Relaxed structures: CoCu

In CoCu, every Cu atom was replaced by Ru or Ag. Each began in the structure of CoCu, and the atoms and the lattice relaxed within its symmetry.

CoRu (Pmm2), spin-polarized, relaxed in PBEsol (VASP):
{"group": "Pmm2", "cell": {"a": 2.584, "b": 3.587, "c": 7.615}, "sites": [["Co", "1a", 0, 0, 0.002], ["Co", "1a", 0, 0, 0.6745], ["Co", "1d", 0.5, 0.5, 0.159], ["Ru", "1a", 0, 0, 0.327], ["Ru", "1d", 0.5, 0.5, 0.5008], ["Ru", "1d", 0.5, 0.5, 0.8368]]}

CoAg (P4mm), spin-polarized, relaxed in PBEsol (VASP):
{"group": "P4mm", "cell": {"a": 2.688, "c": 11.304}, "sites": [["Ag", "1a", 0, 0, 0.3123], ["Ag", "1b", 0.5, 0.5, 0.5072], ["Ag", "1b", 0.5, 0.5, 0.8454], ["Co", "1a", 0, 0, 0.0196], ["Co", "1a", 0, 0, 0.6768], ["Co", "1b", 0.5, 0.5, 0.1387]]}

CoAg (Pmm2), held on the lattice of CoCu, spin-polarized, relaxed in PBEsol (VASP):
{"group": "Pmm2", "cell": {"a": 2.465, "b": 3.543, "c": 7.453}, "sites": [["Ag", "1a", 0, 0, 0.3218], ["Ag", "1d", 0.5, 0.5, 0.5045], ["Ag", "1d", 0.5, 0.5, 0.8392], ["Co", "1a", 0, 0, 0.0036], ["Co", "1a", 0, 0, 0.6789], ["Co", "1d", 0.5, 0.5, 0.152]]}
